Computed properties of CsLiCdF6 (P-31c)

This crystal was derived from CsLiHgF6 (P312) by rearranging the Li and Hg atoms into a pattern of space group P-31c, then replacing Hg by Cd.

Structure relaxed by r2SCAN in the program VASP. Relaxed separately: PBEsol (Quantum ESPRESSO) and the machine-learned potential PET-MAD-S 1.6.

Computing times, on virtual CPUs of a shared Intel Xeon server
Method | k-points | One run
r2SCAN (VASP) | 7×7×3 | not given
PBEsol (Quantum ESPRESSO) | 7×7×3 | 2.7 min on 8 CPUs
mTASK (VASP) | 7×7×3 | not given
HSE06 (VASP) | 4×4×2 | not given
PET-MAD-S 1.6 | n/a | under 1 s on 1 CPU
One run is the wall time to compute the 18-atom cell from scratch, at fixed geometry with those k-points, plus any analysis of its bands, orbitals and charges, which differs between methods.

The density of states is a broadened average over interpolated bands, and can be 20% or more from the value at the Fermi level itself.

data_CsLiCdF6
_symmetry_space_group_name_H-M 'P-31c'
_symmetry_Int_Tables_number 163
_cell_length_a 5.379
_cell_length_b 5.379
_cell_length_c 13.017
_cell_angle_alpha 90
_cell_angle_beta 90
_cell_angle_gamma 120
loop_
_atom_site_label
_atom_site_fract_x
_atom_site_fract_y
_atom_site_fract_z
Li1 0.3333 0.6667 0.25
Cd1 0.6667 0.3333 0.25
F1 0.0126 0.3936 0.3401
Cs1 0 0 0

Property | r2SCAN | PBEsol | PET-MAD-S 1.6
Formation energy (eV/atom) | −2.081 | −1.918 | −2.117
Volume per atom (Å³) | 18.12 | 18.01 | 18.23
Bulk modulus (GPa) | n/a | n/a | 24
Density of states within 0.4 eV of E_F (states/eV per atom) | 0.65 | 0.71 | n/a

It has no band gap in r2SCAN, and the states at the Fermi level are mainly F p. In VASP, PBEsol gives a density of states within 0.4 eV of E_F of 0.78 states/eV per atom (while in Quantum ESPRESSO it gives 0.71 states/eV per atom). Local-orbital LDA in the program SIESTA disagrees on the density of states within 0.4 eV of E_F, giving 0.90 states/eV per atom.

At 0 K, PET-MAD-S 1.6 finds no imaginary vibration in a supercell of 72 atoms.